Relaxed structures: Ti5Ge3

One point defect at a time was put into Ti5Ge3: Ge vacancy; Ge interstitial; O interstitial. The perfect cell has 32 atoms. Its lattice was held, and the atoms relaxed.

A neutral Ge vacancy in Ti5Ge3 (P63/mcm), 32-atom cell, relaxed in PBEsol (VASP):
{"group": "Amm2", "cell": {"a": 10.3, "b": 12.988, "c": 7.499}, "sites": [["Ge", "2b", 0.5, 0, 0.6096], ["Ge", "4c", 0.2484, 0, 0.3894], ["Ge", "4d", 0, 0.1975, 0.1929], ["Ge", "4e", 0.5, 0.1949, 0.1963], ["Ge", "8f", 0.246, 0.1953, 0.8065], ["Ti", "2a", 0, 0, 0.2281], ["Ti", "2b", 0.5, 0, 0.2506], ["Ti", "4c", 0.2561, 0, 0.7558], ["Ti", "4d", 0, 0.1183, 0.871], ["Ti", "4e", 0.5, 0.1256, 0.8755], ["Ti", "8f", 0.1233, 0.1596, 0.5021], ["Ti", "8f", 0.2514, 0.1251, 0.125], ["Ti", "8f", 0.3734, 0.167, 0.5013]]}

A neutral Ge interstitial in Ti5Ge3 (P63/mcm), 32-atom cell, relaxed in PBEsol (VASP):
{"group": "P-31m", "cell": {"a": 7.499, "c": 10.3}, "sites": [["Ge", "1a", 0, 0, 0], ["Ge", "6k", 0, 0.3883, 0.1247], ["Ge", "6k", 0, 0.3916, 0.6224], ["Ti", "2c", "1/3", "2/3", 0], ["Ti", "2d", "1/3", "2/3", 0.5], ["Ti", "4h", "1/3", "2/3", 0.2513], ["Ti", "6k", 0, 0.2476, 0.3772], ["Ti", "6k", 0, 0.2636, 0.8631]]}

A neutral O interstitial in Ti5Ge3 (P63/mcm), 32-atom cell, relaxed in PBEsol (VASP):
{"group": "P-31m", "cell": {"a": 7.499, "c": 10.3}, "sites": [["Ge", "6k", 0, 0.3891, 0.626], ["Ge", "6k", 0, 0.398, 0.1268], ["O", "1a", 0, 0, 0], ["Ti", "2c", "1/3", "2/3", 0], ["Ti", "2d", "1/3", "2/3", 0.5], ["Ti", "4h", "1/3", "2/3", 0.251], ["Ti", "6k", 0, 0.239, 0.8788], ["Ti", "6k", 0, 0.2504, 0.3748]]}
